Monoclinic Sc4ZrRh from first principles

The starting structure is a calculated one from the Alexandria database (agm003751893).

Method
We optimised the atoms and lattice with plane-wave r2SCAN in VASP, keeping the symmetry. We then ran BEEF-vdW (VASP) on the result. For comparison we relaxed it with PBEsol (VASP) and the machine-learned potential PET-OMat-S.

Computing times, on virtual CPUs of a shared Intel Xeon server
Method | k-points | One run
r2SCAN (VASP) | 12×12×5 | not given
r2SCAN (GPAW) | 12×12×5 | 25 min on 8 CPUs
PBEsol (VASP) | 12×12×5 | not given
BEEF-vdW (VASP) | 12×12×5 | not given
PET-OMat-S | n/a | under 1 s on 1 CPU
One run is the wall time to compute the 6-atom cell from scratch, at fixed geometry with those k-points, plus any analysis of its bands, orbitals and charges, which differs between methods.

BEEF-vdW is a GGA with nonlocal correlation for dispersion forces, fitted with surface chemistry in mind. The density of states is a broadened average over interpolated bands, and can be 20% or more from the value at the Fermi level itself.

Properties
Property | r2SCAN | PBEsol | PET-OMat-S | BEEF-vdW
Formation energy (eV/atom) | −0.351 | −0.321 | −0.320 | n/a
Volume per atom (Å³) | 21.74 | 20.80 | 21.69 | n/a
Bulk modulus (GPa) | n/a | n/a | 70 | n/a
Density of states at E_F (states/eV per atom) | 0.92 | 0.96 | n/a | 1.02

It has no band gap in r2SCAN, and the states at the Fermi level are mainly Sc d and Zr d.

Stability
At 0 K, PET-OMat-S finds no imaginary vibration in a supercell of 48 atoms.

Structure
The crystal is monoclinic (C2/m). Its primitive cell in extended XYZ format, in Å:
6
Lattice="5.5093 -1.6761 -0.0011 5.5093 1.6761 -0.0011 -2.6969 0 7.0633" pbc="T T T"
Sc 3.118 0 1.382
Sc 5.204 0 5.679
Sc 2.324 0 4.486
Sc 5.997 0 2.576
Zr 0 0 0
Rh -1.348 0 3.532